Relaxed structures: CsLaMnCl6

In CsLaMnCl6, one Mn atom in 6 was replaced by In, Sb or Bi. All runs used one cell of 54 atoms, in which the atoms and the lattice relaxed.

CsLaMnCl6 (P312), spin-polarized, relaxed in r2SCAN:
{"group": "P312", "cell": {"a": 7.001, "c": 7.669}, "sites": [["Cl", "6l", 0.3865, 0.0267, 0.3034], ["Cs", "1a", 0, 0, 0], ["La", "1d", "1/3", "2/3", 0.5], ["Mn", "1f", "2/3", "1/3", 0.5]]}

CsLaMnCl6 (P312), spin-polarized, relaxed in PBEsol:
{"group": "P312", "cell": {"a": 6.905, "c": 7.571}, "sites": [["Cl", "6l", 0.3872, 0.0282, 0.3028], ["Cs", "1a", 0, 0, 0], ["La", "1d", "1/3", "2/3", 0.5], ["Mn", "1f", "2/3", "1/3", 0.5]]}

In substituting for Mn in CsLaMnCl6 (P312), 1 in 6, spin-polarized, relaxed in r2SCAN:
{"group": "R32", "cell": {"a": 12.208, "c": 45.83}, "sites": [["Cl", "18f", 0.0702, 0.8645, 0.5361], ["Cl", "18f", 0.0797, 0.8846, 0.7006], ["Cl", "18f", 0.083, 0.8891, 0.3651], ["Cl", "18f", 0.084, 0.8901, 0.199], ["Cl", "18f", 0.0862, 0.8904, 0.0326], ["Cl", "18f", 0.0955, 0.8995, 0.8659], ["Cs", "18f", 0.0027, 0.3412, 0.0829], ["In", "3b", 0, 0, 0.5], ["La", "9d", 0, 0.6682, 0], ["La", "9e", 0, 0.6546, 0.5], ["Mn", "3a", 0, 0, 0], ["Mn", "6c", 0, 0, 0.1664], ["Mn", "6c", 0, 0, 0.332]]}

In substituting for Mn in CsLaMnCl6 (P312), 1 in 6, spin-polarized, relaxed in PBEsol:
{"group": "R32", "cell": {"a": 12.054, "c": 45.154}, "sites": [["Cl", "18f", 0.0689, 0.8627, 0.5365], ["Cl", "18f", 0.0796, 0.8853, 0.7007], ["Cl", "18f", 0.0822, 0.8892, 0.3654], ["Cl", "18f", 0.0832, 0.8901, 0.1995], ["Cl", "18f", 0.0856, 0.8908, 0.0328], ["Cl", "18f", 0.0966, 0.9019, 0.8659], ["Cs", "18f", 0.003, 0.3411, 0.0828], ["In", "3b", 0, 0, 0.5], ["La", "9d", 0, 0.6683, 0], ["La", "9e", 0, 0.6531, 0.5], ["Mn", "3a", 0, 0, 0], ["Mn", "6c", 0, 0, 0.1667], ["Mn", "6c", 0, 0, 0.3321]]}

Sb substituting for Mn in CsLaMnCl6 (P312), 1 in 6, spin-polarized, relaxed in r2SCAN:
{"group": "R32", "cell": {"a": 12.086, "c": 44.891}, "sites": [["Cl", "18f", 0.0166, 0.8308, 0.5417], ["Cl", "18f", 0.0697, 0.8691, 0.877], ["Cl", "18f", 0.0768, 0.1969, 0.1864], ["Cl", "18f", 0.0779, 0.8793, 0.7042], ["Cl", "18f", 0.0858, 0.8936, 0.3632], ["Cl", "18f", 0.0932, 0.8954, 0.0332], ["Cs", "18f", 0.0079, 0.3135, 0.4187], ["La", "9d", 0, 0.6712, 0], ["La", "9e", 0, 0.6491, 0.5], ["Mn", "3a", 0, 0, 0], ["Mn", "6c", 0, 0, 0.1536], ["Mn", "6c", 0, 0, 0.328], ["Sb", "3b", 0, 0, 0.5]]}

Sb substituting for Mn in CsLaMnCl6 (P312), 1 in 6, spin-polarized, relaxed in PBEsol:
{"group": "R32", "cell": {"a": 11.923, "c": 44.518}, "sites": [["Cl", "18f", 0.0178, 0.8307, 0.5412], ["Cl", "18f", 0.0713, 0.8725, 0.8766], ["Cl", "18f", 0.0774, 0.1965, 0.1871], ["Cl", "18f", 0.0792, 0.8815, 0.7036], ["Cl", "18f", 0.0845, 0.8927, 0.3637], ["Cl", "18f", 0.0931, 0.8964, 0.0332], ["Cs", "18f", 0.0078, 0.3137, 0.4185], ["La", "9d", 0, 0.6717, 0], ["La", "9e", 0, 0.6465, 0.5], ["Mn", "3a", 0, 0, 0], ["Mn", "6c", 0, 0, 0.1545], ["Mn", "6c", 0, 0, 0.3286], ["Sb", "3b", 0, 0, 0.5]]}

Bi substituting for Mn in CsLaMnCl6 (P312), 1 in 6, spin-polarized, relaxed in r2SCAN:
{"group": "R32", "cell": {"a": 12.112, "c": 44.995}, "sites": [["Bi", "3b", 0, 0, 0.5], ["Cl", "18f", 0.0187, 0.8292, 0.5423], ["Cl", "18f", 0.0732, 0.8726, 0.8761], ["Cl", "18f", 0.0779, 0.8796, 0.7039], ["Cl", "18f", 0.0791, 0.1967, 0.1872], ["Cl", "18f", 0.0846, 0.8926, 0.3633], ["Cl", "18f", 0.0926, 0.8952, 0.0331], ["Cs", "18f", 0.009, 0.3148, 0.4183], ["La", "9d", 0, 0.6714, 0], ["La", "9e", 0, 0.649, 0.5], ["Mn", "3a", 0, 0, 0], ["Mn", "6c", 0, 0, 0.1545], ["Mn", "6c", 0, 0, 0.3282]]}

Bi substituting for Mn in CsLaMnCl6 (P312), 1 in 6, spin-polarized, relaxed in PBEsol:
{"group": "R32", "cell": {"a": 11.957, "c": 44.641}, "sites": [["Bi", "3b", 0, 0, 0.5], ["Cl", "18f", 0.0214, 0.8304, 0.5419], ["Cl", "18f", 0.0761, 0.8773, 0.8751], ["Cl", "18f", 0.0779, 0.8808, 0.7035], ["Cl", "18f", 0.0808, 0.1963, 0.1885], ["Cl", "18f", 0.084, 0.8924, 0.3636], ["Cl", "18f", 0.0924, 0.8958, 0.033], ["Cs", "18f", 0.0094, 0.316, 0.418], ["La", "9d", 0, 0.6715, 0], ["La", "9e", 0, 0.6475, 0.5], ["Mn", "3a", 0, 0, 0], ["Mn", "6c", 0, 0, 0.1561], ["Mn", "6c", 0, 0, 0.3287]]}
